Relaxed structures: KSnI3

Hydrostatic pressure was applied to KSnI3. The atoms and the lattice relaxed at each pressure.

KSnI3 (Pm-3m), unstable to distortion according to a learned potential, relaxed in LDA (CP2K):
{"group": "Pm-3m", "cell": {"a": 6.066}, "sites": [["I", "3c", 0, 0.5, 0.5], ["K", "1a", 0, 0, 0], ["Sn", "1b", 0.5, 0.5, 0.5]]}

KSnI3 (Pm-3m), at 2 GPa, relaxed in r2SCAN (VASP):
{"group": "Pm-3m", "cell": {"a": 6.015}, "sites": [["I", "3c", 0, 0.5, 0.5], ["K", "1a", 0, 0, 0], ["Sn", "1b", 0.5, 0.5, 0.5]]}

KSnI3 (Pm-3m), at 2 GPa, relaxed in PBEsol (VASP):
{"group": "Pm-3m", "cell": {"a": 5.948}, "sites": [["I", "3c", 0, 0.5, 0.5], ["K", "1a", 0, 0, 0], ["Sn", "1b", 0.5, 0.5, 0.5]]}

KSnI3 (Pm-3m), at 2 GPa, relaxed in LDA (CP2K):
{"group": "Pm-3m", "cell": {"a": 5.901}, "sites": [["I", "3c", 0, 0.5, 0.5], ["K", "1a", 0, 0, 0], ["Sn", "1b", 0.5, 0.5, 0.5]]}

KSnI3 (Pm-3m), at 4 GPa, relaxed in r2SCAN (VASP):
{"group": "Pm-3m", "cell": {"a": 5.881}, "sites": [["I", "3c", 0, 0.5, 0.5], ["K", "1a", 0, 0, 0], ["Sn", "1b", 0.5, 0.5, 0.5]]}

KSnI3 (Pm-3m), at 4 GPa, relaxed in PBEsol (VASP):
{"group": "Pm-3m", "cell": {"a": 5.819}, "sites": [["I", "3c", 0, 0.5, 0.5], ["K", "1a", 0, 0, 0], ["Sn", "1b", 0.5, 0.5, 0.5]]}

KSnI3 (Pm-3m), at 4 GPa, relaxed in LDA (CP2K):
{"group": "Pm-3m", "cell": {"a": 5.781}, "sites": [["I", "3c", 0, 0.5, 0.5], ["K", "1a", 0, 0, 0], ["Sn", "1b", 0.5, 0.5, 0.5]]}

KSnI3 (Pm-3m), at 6 GPa, relaxed in r2SCAN (VASP):
{"group": "Pm-3m", "cell": {"a": 5.778}, "sites": [["I", "3c", 0, 0.5, 0.5], ["K", "1a", 0, 0, 0], ["Sn", "1b", 0.5, 0.5, 0.5]]}

KSnI3 (Pm-3m), at 6 GPa, relaxed in PBEsol (VASP):
{"group": "Pm-3m", "cell": {"a": 5.72}, "sites": [["I", "3c", 0, 0.5, 0.5], ["K", "1a", 0, 0, 0], ["Sn", "1b", 0.5, 0.5, 0.5]]}

KSnI3 (Pm-3m), at 6 GPa, relaxed in LDA (CP2K):
{"group": "Pm-3m", "cell": {"a": 5.686}, "sites": [["I", "3c", 0, 0.5, 0.5], ["K", "1a", 0, 0, 0], ["Sn", "1b", 0.5, 0.5, 0.5]]}

KSnI3 (Pm-3m), at 8 GPa, relaxed in r2SCAN (VASP):
{"group": "Pm-3m", "cell": {"a": 5.694}, "sites": [["I", "3c", 0, 0.5, 0.5], ["K", "1a", 0, 0, 0], ["Sn", "1b", 0.5, 0.5, 0.5]]}

KSnI3 (Pm-3m), at 8 GPa, relaxed in PBEsol (VASP):
{"group": "Pm-3m", "cell": {"a": 5.634}, "sites": [["I", "3c", 0, 0.5, 0.5], ["K", "1a", 0, 0, 0], ["Sn", "1b", 0.5, 0.5, 0.5]]}

KSnI3 (Pm-3m), at 8 GPa, relaxed in LDA (CP2K):
{"group": "Pm-3m", "cell": {"a": 5.602}, "sites": [["I", "3c", 0, 0.5, 0.5], ["K", "1a", 0, 0, 0], ["Sn", "1b", 0.5, 0.5, 0.5]]}
